Relaxed structures: Pb4SSe2Te

Films of Pb4SSe2Te with (110) faces were cut to different thicknesses. Each has the bulk's composition, and bare surfaces. The in-plane lattice was held at the bulk's, and all atoms relaxed.

Pb4SSe2Te (P4/mmm), relaxed in r2SCAN+rVV10:
{"group": "P4/mmm", "cell": {"a": 4.383, "c": 12.362}, "sites": [["Pb", "1c", 0.5, 0.5, 0], ["Pb", "1d", 0.5, 0.5, 0.5], ["Pb", "2g", 0, 0, 0.2624], ["S", "1b", 0, 0, 0.5], ["Se", "2h", 0.5, 0.5, 0.2534], ["Te", "1a", 0, 0, 0]]}

The (110) surface of Pb4SSe2Te (P4/mmm), 6.2 Å film, relaxed in HSE06:
16
Lattice="12.4188 0 0 0 6.2286 0 0 0 16.0759" pbc="T T F"
Te 0 3.114 6.343
Se 3.124 0 6.638
Pb 6.209 0 6.648
Se 9.295 0 6.638
Pb 3.252 3.114 6.647
Pb 9.167 3.114 6.647
Pb 0 0 6.702
S 6.209 3.114 6.784
S 6.209 0 9.292
Pb 3.252 0 9.429
Pb 9.167 0 9.429
Pb 0 3.114 9.374
Se 3.124 3.114 9.438
Pb 6.209 3.114 9.428
Se 9.295 3.114 9.438
Te 0 0 9.733

The (110) surface of Pb4SSe2Te (P4/mmm), 6.2 Å film, relaxed in PBEsol:
16
Lattice="12.2843 0 0 0 6.1514 0 0 0 16.0759" pbc="T T F"
Te 0 3.076 6.318
Se 3.084 0 6.606
Se 9.2 0 6.606
Pb 0 0 6.732
Pb 6.142 0 6.669
Pb 3.211 3.076 6.671
S 6.142 3.076 6.749
Pb 9.073 3.076 6.671
S 6.142 0 9.327
Pb 0 3.076 9.344
Pb 3.211 0 9.405
Pb 9.073 0 9.405
Pb 6.142 3.076 9.407
Se 3.084 3.076 9.47
Se 9.2 3.076 9.47
Te 0 0 9.758

The (110) surface of Pb4SSe2Te (P4/mmm), 6.2 Å film, relaxed in r2SCAN:
16
Lattice="12.4384 0 0 0 6.2372 0 0 0 16.0759" pbc="T T F"
Te 0 3.119 6.331
Se 3.129 0 6.647
Pb 6.219 0 6.635
Se 9.31 0 6.647
Pb 3.26 3.119 6.634
Pb 9.178 3.119 6.634
Pb 0 0 6.705
S 6.219 3.119 6.789
S 6.219 0 9.287
Pb 3.26 0 9.442
Pb 9.178 0 9.442
Pb 0 3.119 9.371
Se 3.129 3.119 9.429
Pb 6.219 3.119 9.441
Se 9.31 3.119 9.429
Te 0 0 9.745

The (110) surface of Pb4SSe2Te (P4/mmm), 6.2 Å film, relaxed in r2SCAN+rVV10:
16
Lattice="12.3595 0 0 0 6.1988 0 0 0 16.0759" pbc="T T F"
Te 0 3.099 6.325
Se 3.106 0 6.648
Pb 6.18 0 6.634
Se 9.254 0 6.648
Pb 3.238 3.099 6.633
Pb 9.122 3.099 6.633
Pb 0 0 6.714
S 6.18 3.099 6.791
S 6.18 0 9.285
Pb 3.238 0 9.443
Pb 9.122 0 9.443
Pb 0 3.099 9.362
Se 3.106 3.099 9.428
Pb 6.18 3.099 9.442
Se 9.254 3.099 9.428
Te 0 0 9.751

The (110) surface of Pb4SSe2Te (P4/mmm), 9.2 Å film, relaxed in HSE06:
24
Lattice="12.4188 0 0 0 6.2286 0 0 0 19.1517" pbc="T T F"
Te 0 3.114 6.343
Pb 0 0 6.453
Se 3.158 0 6.552
Se 9.26 0 6.552
Pb 3.29 3.114 6.625
Pb 9.129 3.114 6.625
Pb 6.209 0 6.736
S 6.209 3.114 6.688
Te 0 0 9.576
Pb 3.201 0 9.576
S 6.209 0 9.576
Pb 9.218 0 9.576
Pb 0 3.114 9.576
Se 3.122 3.114 9.576
Pb 6.209 3.114 9.576
Se 9.297 3.114 9.576
Pb 6.209 0 12.415
Pb 3.29 3.114 12.527
S 6.209 3.114 12.463
Pb 9.129 3.114 12.527
Se 3.158 0 12.6
Se 9.26 0 12.6
Pb 0 0 12.699
Te 0 3.114 12.808

The (110) surface of Pb4SSe2Te (P4/mmm), 9.2 Å film, relaxed in PBEsol:
24
Lattice="12.2843 0 0 0 6.1514 0 0 0 19.1517" pbc="T T F"
Te 0 3.076 6.375
Pb 0 0 6.479
Se 3.116 0 6.572
Se 9.168 0 6.572
Pb 3.246 3.076 6.647
Pb 9.038 3.076 6.647
S 6.142 3.076 6.704
Pb 6.142 0 6.757
Te 0 0 9.576
Pb 3.171 0 9.576
S 6.142 0 9.576
Pb 9.114 0 9.576
Pb 0 3.076 9.576
Se 3.084 3.076 9.576
Pb 6.142 3.076 9.576
Se 9.2 3.076 9.576
Pb 6.142 0 12.395
S 6.142 3.076 12.448
Pb 3.246 3.076 12.505
Pb 9.038 3.076 12.505
Se 3.116 0 12.58
Se 9.168 0 12.58
Pb 0 0 12.672
Te 0 3.076 12.777

The (110) surface of Pb4SSe2Te (P4/mmm), 9.2 Å film, relaxed in r2SCAN:
24
Lattice="12.4384 0 0 0 6.2372 0 0 0 19.1517" pbc="T T F"
Te 0 3.119 6.335
Pb 0 0 6.447
Se 3.163 0 6.55
Se 9.275 0 6.55
Pb 3.294 3.119 6.62
Pb 9.144 3.119 6.62
Pb 6.219 0 6.731
S 6.219 3.119 6.685
Te 0 0 9.576
Pb 3.208 0 9.576
S 6.219 0 9.576
Pb 9.231 0 9.576
Pb 0 3.119 9.576
Se 3.128 3.119 9.576
Pb 6.219 3.119 9.576
Se 9.31 3.119 9.576
Pb 6.219 0 12.421
Pb 3.294 3.119 12.531
S 6.219 3.119 12.467
Pb 9.144 3.119 12.531
Se 3.163 0 12.601
Se 9.275 0 12.601
Pb 0 0 12.705
Te 0 3.119 12.816

The (110) surface of Pb4SSe2Te (P4/mmm), 9.2 Å film, relaxed in r2SCAN+rVV10:
24
Lattice="12.3595 0 0 0 6.1988 0 0 0 19.1517" pbc="T T F"
Te 0 3.099 6.354
Pb 0 0 6.459
Se 3.138 0 6.562
Se 9.221 0 6.562
Pb 3.268 3.099 6.63
Pb 9.091 3.099 6.63
Pb 6.18 0 6.738
S 6.18 3.099 6.695
Te 0 0 9.576
Pb 3.188 0 9.576
S 6.18 0 9.576
Pb 9.171 0 9.576
Pb 0 3.099 9.576
Se 3.106 3.099 9.576
Pb 6.18 3.099 9.576
Se 9.254 3.099 9.576
Pb 6.18 0 12.414
Pb 3.268 3.099 12.522
S 6.18 3.099 12.457
Pb 9.091 3.099 12.522
Se 3.138 0 12.589
Se 9.221 0 12.589
Pb 0 0 12.692
Te 0 3.099 12.797

The (110) surface of Pb4SSe2Te (P4/mmm), 12.3 Å film, relaxed in HSE06:
32
Lattice="12.4188 0 0 0 6.2286 0 0 0 22.2276" pbc="T T F"
Te 0 3.114 6.163
Pb 0 0 6.458
Se 3.13 0 6.527
Se 9.289 0 6.527
Pb 6.209 0 6.619
Pb 3.249 3.114 6.567
Pb 9.17 3.114 6.567
S 6.209 3.114 6.713
S 6.209 0 9.304
Pb 0 3.114 9.283
Pb 3.239 0 9.38
Pb 9.18 0 9.38
Se 3.117 3.114 9.402
Pb 6.209 3.114 9.395
Se 9.302 3.114 9.402
Te 0 0 9.517
Te 0 3.114 12.711
Se 3.117 0 12.826
Pb 6.209 0 12.833
Se 9.302 0 12.826
Pb 3.239 3.114 12.848
Pb 9.18 3.114 12.848
Pb 0 0 12.944
S 6.209 3.114 12.923
S 6.209 0 15.515
Pb 6.209 3.114 15.609
Pb 3.249 0 15.661
Pb 9.17 0 15.661
Se 3.13 3.114 15.701
Se 9.289 3.114 15.701
Pb 0 3.114 15.769
Te 0 0 16.064

The (110) surface of Pb4SSe2Te (P4/mmm), 12.3 Å film, relaxed in PBEsol:
32
Lattice="12.2843 0 0 0 6.1514 0 0 0 22.2276" pbc="T T F"
Te 0 3.076 6.206
Pb 0 0 6.521
Se 3.097 0 6.578
Se 9.187 0 6.578
Pb 6.142 0 6.749
Pb 3.219 3.076 6.659
Pb 9.066 3.076 6.659
S 6.142 3.076 6.78
Pb 0 3.076 9.323
Pb 3.196 0 9.461
S 6.142 0 9.467
Pb 9.089 0 9.461
Se 3.078 3.076 9.512
Pb 6.142 3.076 9.508
Se 9.207 3.076 9.512
Te 0 0 9.578
Te 0 3.076 12.65
Se 3.078 0 12.716
Pb 6.142 0 12.72
Se 9.207 0 12.716
Pb 3.196 3.076 12.767
S 6.142 3.076 12.76
Pb 9.089 3.076 12.767
Pb 0 0 12.905
S 6.142 0 15.448
Pb 6.142 3.076 15.479
Pb 3.219 0 15.569
Pb 9.066 0 15.569
Se 3.097 3.076 15.649
Se 9.187 3.076 15.649
Pb 0 3.076 15.706
Te 0 0 16.022

The (110) surface of Pb4SSe2Te (P4/mmm), 12.3 Å film, relaxed in r2SCAN:
32
Lattice="12.4384 0 0 0 6.2372 0 0 0 22.2276" pbc="T T F"
Te 0 3.119 6.155
Pb 0 0 6.454
Se 3.137 0 6.537
Se 9.301 0 6.537
Pb 6.219 0 6.63
Pb 3.259 3.119 6.568
Pb 9.179 3.119 6.568
S 6.219 3.119 6.732
S 6.219 0 9.33
Pb 0 3.119 9.286
Pb 3.244 0 9.402
Pb 9.195 0 9.402
Se 3.122 3.119 9.413
Pb 6.219 3.119 9.432
Se 9.316 3.119 9.413
Te 0 0 9.523
Te 0 3.119 12.704
Se 3.122 0 12.815
Pb 6.219 0 12.796
Se 9.316 0 12.815
Pb 3.244 3.119 12.826
Pb 9.195 3.119 12.826
Pb 0 0 12.941
S 6.219 3.119 12.897
S 6.219 0 15.496
Pb 6.219 3.119 15.598
Pb 3.259 0 15.66
Pb 9.179 0 15.66
Se 3.137 3.119 15.69
Se 9.301 3.119 15.69
Pb 0 3.119 15.774
Te 0 0 16.073

The (110) surface of Pb4SSe2Te (P4/mmm), 12.3 Å film, relaxed in r2SCAN+rVV10:
32
Lattice="12.3595 0 0 0 6.1988 0 0 0 22.2276" pbc="T T F"
Te 0 3.099 6.181
Pb 0 0 6.484
Se 3.115 0 6.572
Se 9.244 0 6.572
Pb 3.24 3.099 6.605
Pb 9.12 3.099 6.605
Pb 6.18 0 6.68
S 6.18 3.099 6.774
Pb 0 3.099 9.31
Pb 3.218 0 9.445
S 6.18 0 9.39
Pb 9.141 0 9.445
Se 3.099 3.099 9.455
Pb 6.18 3.099 9.486
Se 9.261 3.099 9.455
Te 0 0 9.552
Pb 6.18 0 12.741
Te 0 3.099 12.676
Se 3.099 0 12.772
Se 9.261 0 12.772
Pb 3.218 3.099 12.782
S 6.18 3.099 12.837
Pb 9.141 3.099 12.782
Pb 0 0 12.918
S 6.18 0 15.453
Pb 6.18 3.099 15.547
Pb 3.24 0 15.622
Pb 9.12 0 15.622
Pb 0 3.099 15.744
Se 3.115 3.099 15.655
Se 9.244 3.099 15.655
Te 0 0 16.047

The (110) surface of Pb4SSe2Te (P4/mmm), 15.4 Å film, relaxed in HSE06:
40
Lattice="12.4188 0 0 0 6.2286 0 0 0 25.3035" pbc="T T F"
Te 0 3.114 6.173
Pb 0 0 6.351
Se 3.156 0 6.536
Se 9.263 0 6.536
Pb 3.279 3.114 6.609
Pb 9.139 3.114 6.609
Pb 6.209 0 6.758
S 6.209 3.114 6.755
Pb 0 3.114 9.34
Te 0 0 9.417
Pb 3.219 0 9.474
S 6.209 0 9.536
Pb 9.2 0 9.474
Se 3.118 3.114 9.502
Pb 6.209 3.114 9.538
Se 9.3 3.114 9.502
Pb 0 0 12.652
Se 3.148 0 12.652
Pb 6.209 0 12.652
Se 9.27 0 12.652
Te 0 3.114 12.652
Pb 3.267 3.114 12.652
S 6.209 3.114 12.652
Pb 9.151 3.114 12.652
Pb 3.219 0 15.829
S 6.209 0 15.768
Pb 9.2 0 15.829
Se 3.118 3.114 15.801
Pb 6.209 3.114 15.765
Se 9.3 3.114 15.801
Te 0 0 15.887
Pb 0 3.114 15.964
Pb 6.209 0 18.545
S 6.209 3.114 18.548
Pb 3.279 3.114 18.695
Pb 9.139 3.114 18.695
Se 3.156 0 18.767
Se 9.263 0 18.767
Pb 0 0 18.953
Te 0 3.114 19.13

The (110) surface of Pb4SSe2Te (P4/mmm), 15.4 Å film, relaxed in PBEsol:
40
Lattice="12.2843 0 0 0 6.1514 0 0 0 25.3035" pbc="T T F"
Te 0 3.076 6.227
Pb 0 0 6.409
Se 3.117 0 6.591
Se 9.168 0 6.591
Pb 3.239 3.076 6.676
Pb 9.045 3.076 6.676
Pb 6.142 0 6.835
S 6.142 3.076 6.811
Pb 0 3.076 9.379
Te 0 0 9.46
Pb 3.185 0 9.53
Pb 9.099 0 9.53
S 6.142 0 9.615
Se 3.079 3.076 9.563
Pb 6.142 3.076 9.605
Se 9.205 3.076 9.563
Pb 0 0 12.652
Se 3.103 0 12.652
Pb 6.142 0 12.652
Se 9.181 0 12.652
Te 0 3.076 12.652
Pb 3.222 3.076 12.652
S 6.142 3.076 12.652
Pb 9.063 3.076 12.652
S 6.142 0 15.688
Se 3.079 3.076 15.74
Pb 6.142 3.076 15.698
Se 9.205 3.076 15.74
Te 0 0 15.843
Pb 3.185 0 15.774
Pb 9.099 0 15.774
Pb 0 3.076 15.925
Pb 6.142 0 18.469
S 6.142 3.076 18.493
Pb 3.239 3.076 18.628
Pb 9.045 3.076 18.628
Se 3.117 0 18.713
Se 9.168 0 18.713
Pb 0 0 18.895
Te 0 3.076 19.076

The (110) surface of Pb4SSe2Te (P4/mmm), 15.4 Å film, relaxed in r2SCAN:
40
Lattice="12.4384 0 0 0 6.2372 0 0 0 25.3035" pbc="T T F"
Te 0 3.119 6.162
Pb 0 0 6.339
Se 3.162 0 6.533
Se 9.276 0 6.533
Pb 3.287 3.119 6.602
Pb 9.151 3.119 6.602
Pb 6.219 0 6.753
S 6.219 3.119 6.753
Pb 0 3.119 9.334
Te 0 0 9.414
Pb 3.225 0 9.477
S 6.219 0 9.541
Pb 9.213 0 9.477
Se 3.125 3.119 9.502
Pb 6.219 3.119 9.547
Se 9.314 3.119 9.502
Pb 0 0 12.652
Se 3.154 0 12.652
Pb 6.219 0 12.652
Se 9.285 0 12.652
Te 0 3.119 12.652
Pb 3.27 3.119 12.652
S 6.219 3.119 12.652
Pb 9.168 3.119 12.652
Pb 3.225 0 15.827
S 6.219 0 15.762
Pb 9.213 0 15.827
Se 3.125 3.119 15.801
Pb 6.219 3.119 15.756
Se 9.314 3.119 15.801
Te 0 0 15.89
Pb 0 3.119 15.97
Pb 6.219 0 18.551
S 6.219 3.119 18.55
Pb 3.287 3.119 18.702
Pb 9.151 3.119 18.702
Se 3.162 0 18.771
Se 9.276 0 18.771
Pb 0 0 18.964
Te 0 3.119 19.141

The (110) surface of Pb4SSe2Te (P4/mmm), 15.4 Å film, relaxed in r2SCAN+rVV10:
40
Lattice="12.3595 0 0 0 6.1988 0 0 0 25.3035" pbc="T T F"
Te 0 3.099 6.191
Pb 0 0 6.37
Se 3.137 0 6.565
Se 9.222 0 6.565
Pb 3.262 3.099 6.632
Pb 9.098 3.099 6.632
Pb 6.18 0 6.786
S 6.18 3.099 6.785
Te 0 0 9.437
Pb 0 3.099 9.358
Pb 3.204 0 9.506
Pb 9.156 0 9.506
Se 3.101 3.099 9.53
Se 9.258 3.099 9.53
S 6.18 0 9.574
Pb 6.18 3.099 9.58
Pb 0 0 12.652
Se 3.127 0 12.652
Pb 6.18 0 12.652
Se 9.232 0 12.652
Te 0 3.099 12.652
Pb 3.243 3.099 12.652
S 6.18 3.099 12.652
Pb 9.117 3.099 12.652
S 6.18 0 15.729
Pb 6.18 3.099 15.724
Pb 3.204 0 15.797
Pb 9.156 0 15.797
Se 3.101 3.099 15.774
Se 9.258 3.099 15.774
Te 0 0 15.866
Pb 0 3.099 15.946
Pb 6.18 0 18.518
S 6.18 3.099 18.518
Se 3.137 0 18.738
Se 9.222 0 18.738
Pb 3.262 3.099 18.671
Pb 9.098 3.099 18.671
Pb 0 0 18.933
Te 0 3.099 19.112
